Monoclinic Mg2Hf2Pt4Sb3As from first principles

This crystal was derived from MgHfPt2Sb2 (I-42d) by replacing 25% of the Sb by As in an ordered pattern.

Structure relaxed by r2SCAN in the program VASP. Relaxed separately: PBEsol (VASP) and the machine-learned potential PET-OMAD-S.

Computing times, on virtual CPUs of a shared Intel Xeon server
Method | k-points | One run
r2SCAN (VASP) | 7×7×7 | 3.7 min on 16 CPUs
PBEsol (VASP) | 7×7×7 | 3.3 min on 6 CPUs
mBEEF (VASP) | 7×7×7 | 4.6 min on 8 CPUs
HSE06 (VASP) | 6×6×6 | 2.6 h on 16 CPUs
PET-OMAD-S | n/a | under 1 s on 1 CPU
One run is the wall time to compute the 12-atom cell from scratch, at fixed geometry with those k-points, plus any analysis of its bands, orbitals and charges, which differs between methods. HSE06 (VASP) takes its exact exchange from every second k-point along each axis.

The crystal is monoclinic (C2). Its primitive cell in fractional coordinates:
a, b, c = 7.696, 7.696, 7.708 Å; α, β, γ = 131.72°, 132.11°, 70.23°
Mg 0.7528 0.2528 0.5
Mg 0.9992 0.9992 0
As 0.9963 0.4963 0.5
Sb 0.5056 0.0056 0.5
Sb 0.7553 0.7553 0
Sb 0.2444 0.2444 0
Hf 0.2493 0.7493 0.5
Hf 0.4992 0.4992 0
Pt 0.6154 0.6229 0.4863
Pt 0.3694 0.8565 0.9801
Pt 0.1366 0.1291 0.5137
Pt 0.8764 0.3893 0.0199

At 0 K, PET-OMAD-S finds no imaginary vibration at the zone centre. Its r2SCAN energy of mixing from MgHfPt2Sb2 and MgHfPt2As2 in the I-42d structure is +12 meV/atom.

Method | Formation energy (eV/atom) | Volume per atom (Å³) | Bulk modulus (GPa)
r2SCAN | −0.950 | 20.66 | n/a
PBEsol | −0.842 | 20.41 | n/a
PET-OMAD-S | −0.816 | 20.48 | 113

It has no band gap in r2SCAN.